Relaxed structures: TaNb6MoC4

In TaNb6MoC4, every Mo atom was replaced by V or W. Each began in the structure of TaNb6MoC4, and the atoms and the lattice relaxed within its symmetry.

TaNb6MoC4 (P3m1), relaxed in PBEsol:
{"group": "P3m1", "cell": {"a": 3.101, "c": 19.583}, "sites": [["C", "1b", "1/3", "2/3", 0.001], ["C", "1b", "1/3", "2/3", 0.2546], ["C", "1b", "1/3", "2/3", 0.4953], ["C", "1b", "1/3", "2/3", 0.7478], ["Mo", "1a", 0, 0, 0.4375], ["Nb", "1a", 0, 0, 0.191], ["Nb", "1a", 0, 0, 0.6845], ["Nb", "1a", 0, 0, 0.9377], ["Nb", "1c", "2/3", "1/3", 0.0642], ["Nb", "1c", "2/3", "1/3", 0.558], ["Nb", "1c", "2/3", "1/3", 0.8109], ["Ta", "1c", "2/3", "1/3", 0.3174]]}

TaNb6MoC4 (P3m1), relaxed in HSE06:
{"group": "P3m1", "cell": {"a": 3.107, "c": 19.614}, "sites": [["C", "1b", "1/3", "2/3", 0.001], ["C", "1b", "1/3", "2/3", 0.2549], ["C", "1b", "1/3", "2/3", 0.4951], ["C", "1b", "1/3", "2/3", 0.7476], ["Mo", "1a", 0, 0, 0.438], ["Nb", "1a", 0, 0, 0.1914], ["Nb", "1a", 0, 0, 0.6844], ["Nb", "1a", 0, 0, 0.9378], ["Nb", "1c", "2/3", "1/3", 0.0641], ["Nb", "1c", "2/3", "1/3", 0.5575], ["Nb", "1c", "2/3", "1/3", 0.8106], ["Ta", "1c", "2/3", "1/3", 0.3177]]}

TaNb6VC4 (P3m1), relaxed in PBEsol:
{"group": "P3m1", "cell": {"a": 3.085, "c": 19.529}, "sites": [["C", "1b", "1/3", "2/3", 0.0015], ["C", "1b", "1/3", "2/3", 0.2565], ["C", "1b", "1/3", "2/3", 0.492], ["C", "1b", "1/3", "2/3", 0.7468], ["Nb", "1a", 0, 0, 0.1922], ["Nb", "1a", 0, 0, 0.6831], ["Nb", "1a", 0, 0, 0.9377], ["Nb", "1c", "2/3", "1/3", 0.0652], ["Nb", "1c", "2/3", "1/3", 0.5562], ["Nb", "1c", "2/3", "1/3", 0.8106], ["Ta", "1c", "2/3", "1/3", 0.3198], ["V", "1a", 0, 0, 0.4384]]}

TaNb6VC4 (P3m1), relaxed in HSE06:
{"group": "P3m1", "cell": {"a": 3.088, "c": 19.575}, "sites": [["C", "1b", "1/3", "2/3", 0.0015], ["C", "1b", "1/3", "2/3", 0.2565], ["C", "1b", "1/3", "2/3", 0.4914], ["C", "1b", "1/3", "2/3", 0.7468], ["Nb", "1a", 0, 0, 0.1924], ["Nb", "1a", 0, 0, 0.6831], ["Nb", "1a", 0, 0, 0.9379], ["Nb", "1c", "2/3", "1/3", 0.0652], ["Nb", "1c", "2/3", "1/3", 0.5563], ["Nb", "1c", "2/3", "1/3", 0.8105], ["Ta", "1c", "2/3", "1/3", 0.3199], ["V", "1a", 0, 0, 0.4384]]}

TaNb6WC4 (P3m1), relaxed in PBEsol:
{"group": "P3m1", "cell": {"a": 3.101, "c": 19.587}, "sites": [["C", "1b", "1/3", "2/3", 0.0011], ["C", "1b", "1/3", "2/3", 0.2545], ["C", "1b", "1/3", "2/3", 0.4952], ["C", "1b", "1/3", "2/3", 0.7479], ["Nb", "1a", 0, 0, 0.191], ["Nb", "1a", 0, 0, 0.6846], ["Nb", "1a", 0, 0, 0.9378], ["Nb", "1c", "2/3", "1/3", 0.0643], ["Nb", "1c", "2/3", "1/3", 0.5582], ["Nb", "1c", "2/3", "1/3", 0.811], ["Ta", "1c", "2/3", "1/3", 0.3174], ["W", "1a", 0, 0, 0.4369]]}

TaNb6WC4 (P3m1), relaxed in HSE06:
{"group": "P3m1", "cell": {"a": 3.107, "c": 19.619}, "sites": [["C", "1b", "1/3", "2/3", 0.001], ["C", "1b", "1/3", "2/3", 0.2547], ["C", "1b", "1/3", "2/3", 0.4952], ["C", "1b", "1/3", "2/3", 0.7477], ["Nb", "1a", 0, 0, 0.1913], ["Nb", "1a", 0, 0, 0.6846], ["Nb", "1a", 0, 0, 0.9379], ["Nb", "1c", "2/3", "1/3", 0.0642], ["Nb", "1c", "2/3", "1/3", 0.5578], ["Nb", "1c", "2/3", "1/3", 0.8107], ["Ta", "1c", "2/3", "1/3", 0.3175], ["W", "1a", 0, 0, 0.4374]]}
